Relaxed structures: TaTe2

Films of TaTe2 with (010) faces were cut to different thicknesses. Each has the bulk's composition, and bare surfaces. The in-plane lattice was held at the bulk's, and all atoms relaxed.

TaTe2 (C2/m), relaxed in PBEsol (GPAW):
{"group": "C2/m", "cell": {"a": 14.583, "b": 3.593, "c": 9.305, "beta": 110.78}, "sites": [["Ta", "2a", 0, 0, 0], ["Ta", "4i", 0.1374, 0.5, 0.2881], ["Te", "4i", 0.0016, 0, 0.3086], ["Te", "4i", 0.1507, 0.5, 0.0105], ["Te", "4i", 0.2033, 0.5, 0.6188]]}

The (010) surface of TaTe2 (C2/m), 3.6 Å film, relaxed in PBEsol (GPAW):
18
Lattice="14.2486 0.0496 0 -2.7274 8.8951 0 0 0 14.8017" pbc="T T F"
Te 2.16 0.696 6.01
Te 6.433 2.308 5.992
Te 10.753 3.687 6
Te 0.769 5.258 6
Te 5.088 6.636 5.992
Te 9.361 8.249 6.01
Ta 0 0 7.408
Ta 11.419 1.523 7.405
Ta 8.59 2.999 7.397
Ta 5.761 4.472 7.394
Ta 2.931 5.946 7.397
Ta 0.102 7.421 7.405
Te 9.257 0.835 8.802
Te 13.576 2.214 8.81
Te 3.601 3.777 8.791
Te 7.92 5.168 8.791
Te -2.055 6.731 8.81
Te 2.265 8.11 8.802

The (010) surface of TaTe2 (C2/m), 5.4 Å film, relaxed in PBEsol (GPAW):
27
Lattice="14.2486 0.0496 0 -2.7274 8.8951 0 0 0 16.6033" pbc="T T F"
Te 1.712 0.78 6.189
Te 6.878 2.218 6.189
Te 10.302 3.778 6.189
Te 1.219 5.167 6.189
Te 4.643 6.727 6.189
Te 9.809 8.164 6.189
Ta 11.419 1.524 7.007
Ta 5.761 4.472 7.007
Ta 0.102 7.421 7.007
Ta 0 0 8.302
Te 9.338 0.293 8.302
Te -0.748 2.705 8.302
Ta 8.59 2.998 8.302
Te 3.679 3.242 8.302
Te 7.842 5.703 8.302
Ta 2.931 5.947 8.302
Te 12.269 6.24 8.302
Te 2.183 8.651 8.302
Ta 11.419 1.524 9.596
Ta 5.761 4.472 9.596
Ta 0.102 7.421 9.596
Te 1.712 0.78 10.414
Te 6.878 2.218 10.414
Te 10.302 3.778 10.414
Te 1.219 5.167 10.414
Te 4.643 6.727 10.414
Te 9.809 8.164 10.414

The (010) surface of TaTe2 (C2/m), 7.2 Å film, relaxed in PBEsol (GPAW):
36
Lattice="14.2486 0.0496 0 -2.7274 8.8951 0 0 0 18.405" pbc="T T F"
Te 10.285 3.686 6.005
Te 1.236 5.258 6.005
Te 6.679 2.047 6.121
Te 4.842 6.897 6.121
Te 1.634 0.615 6.291
Te 9.887 8.33 6.291
Ta 5.761 4.472 6.9
Ta 11.482 1.627 7.087
Ta 0.039 7.318 7.087
Ta 8.286 3.078 8.009
Ta 3.235 5.867 8.009
Te 3.748 3.194 8.122
Te 7.773 5.751 8.122
Te 9.623 0.55 8.519
Te 13.413 2.703 8.501
Te -1.892 6.242 8.501
Te 1.898 8.395 8.519
Ta 0 0 8.754
Ta 5.761 4.472 9.651
Te 6.596 1.819 9.903
Te 10.386 3.972 9.886
Te 1.135 4.973 9.886
Te 4.925 7.126 9.903
Te 2.012 1.279 10.283
Te 9.509 7.666 10.283
Ta 11.723 1.444 10.396
Ta -0.202 7.501 10.396
Ta 8.527 2.895 11.318
Ta 2.994 6.049 11.318
Ta 0 0 11.505
Te 4.126 3.857 12.114
Te 7.395 5.087 12.114
Te 13.33 2.475 12.284
Te -1.809 6.47 12.284
Te 9.724 0.835 12.4
Te 1.797 8.109 12.4
